Relaxed structures: CsKAuP

Hydrostatic pressure was applied to CsKAuP. The atoms and the lattice relaxed at each pressure.

CsKAuP (P21/m), at 1 GPa, relaxed in r2SCAN:
{"group": "P2_1/m", "cell": {"a": 6.167, "b": 6.253, "c": 6.657, "beta": 108.44}, "sites": [["Au", "2a", 0, 0, 0], ["Cs", "2e", 0.4479, 0.75, 0.8253], ["K", "2e", 0.1961, 0.25, 0.4948], ["P", "2e", 0.2068, 0.75, 0.2655]]}

CsKAuP (P21/m), at 1 GPa, relaxed in PBEsol:
{"group": "P2_1/m", "cell": {"a": 6.138, "b": 6.125, "c": 6.522, "beta": 107.71}, "sites": [["Au", "2a", 0, 0, 0], ["Cs", "2e", 0.4532, 0.75, 0.8239], ["K", "2e", 0.1913, 0.25, 0.5016], ["P", "2e", 0.2166, 0.75, 0.2656]]}

CsKAuP (P21/m), at 2 GPa, relaxed in r2SCAN:
{"group": "P2_1/m", "cell": {"a": 6.11, "b": 6.141, "c": 6.59, "beta": 107.97}, "sites": [["Au", "2a", 0, 0, 0], ["Cs", "2e", 0.4481, 0.75, 0.8238], ["K", "2e", 0.1962, 0.25, 0.4987], ["P", "2e", 0.2123, 0.75, 0.2684]]}

CsKAuP (P21/m), at 2 GPa, relaxed in PBEsol:
{"group": "P2_1/m", "cell": {"a": 6.08, "b": 6.021, "c": 6.456, "beta": 107.3}, "sites": [["Au", "2a", 0, 0, 0], ["Cs", "2e", 0.4529, 0.75, 0.8228], ["K", "2e", 0.1918, 0.25, 0.5053], ["P", "2e", 0.2217, 0.75, 0.2687]]}

CsKAuP (P21/m), at 4 GPa, relaxed in r2SCAN:
{"group": "P2_1/m", "cell": {"a": 6.023, "b": 5.975, "c": 6.468, "beta": 107.22}, "sites": [["Au", "2a", 0, 0, 0], ["Cs", "2e", 0.4488, 0.75, 0.822], ["K", "2e", 0.1959, 0.25, 0.5054], ["P", "2e", 0.2209, 0.75, 0.2729]]}

CsKAuP (P21/m), at 4 GPa, relaxed in PBEsol:
{"group": "P2_1/m", "cell": {"a": 5.99, "b": 5.871, "c": 6.34, "beta": 106.72}, "sites": [["Au", "2a", 0, 0, 0], ["Cs", "2e", 0.4533, 0.75, 0.8221], ["K", "2e", 0.1925, 0.25, 0.5113], ["P", "2e", 0.2292, 0.75, 0.2738]]}
